Relaxed structures: ZnS

Hydrostatic pressure was applied to ZnS. The atoms and the lattice relaxed at each pressure.

ZnS (P63mc), at 2.5 GPa, relaxed in PBE (Quantum ESPRESSO):
{"group": "P6_3mc", "cell": {"a": 3.798, "c": 6.235}, "sites": [["S", "2b", "1/3", "2/3", 0.3746], ["Zn", "2b", "1/3", "2/3", 0.0004]]}

ZnS (P63mc), at 5 GPa, relaxed in PBE (Quantum ESPRESSO):
{"group": "P6_3mc", "cell": {"a": 3.76, "c": 6.18}, "sites": [["S", "2b", "1/3", "2/3", 0.3744], ["Zn", "2b", "1/3", "2/3", 0.0006]]}

ZnS (P63mc), at 7.5 GPa, relaxed in PBEsol (VASP):
{"group": "P6_3mc", "cell": {"a": 3.68, "c": 6.06}, "sites": [["S", "2b", "1/3", "2/3", 0.374], ["Zn", "2b", "1/3", "2/3", 0.001]]}

ZnS (P63mc), at 7.5 GPa, relaxed in PBE (Quantum ESPRESSO):
{"group": "P6_3mc", "cell": {"a": 3.726, "c": 6.131}, "sites": [["S", "2b", "1/3", "2/3", 0.3742], ["Zn", "2b", "1/3", "2/3", 0.0008]]}
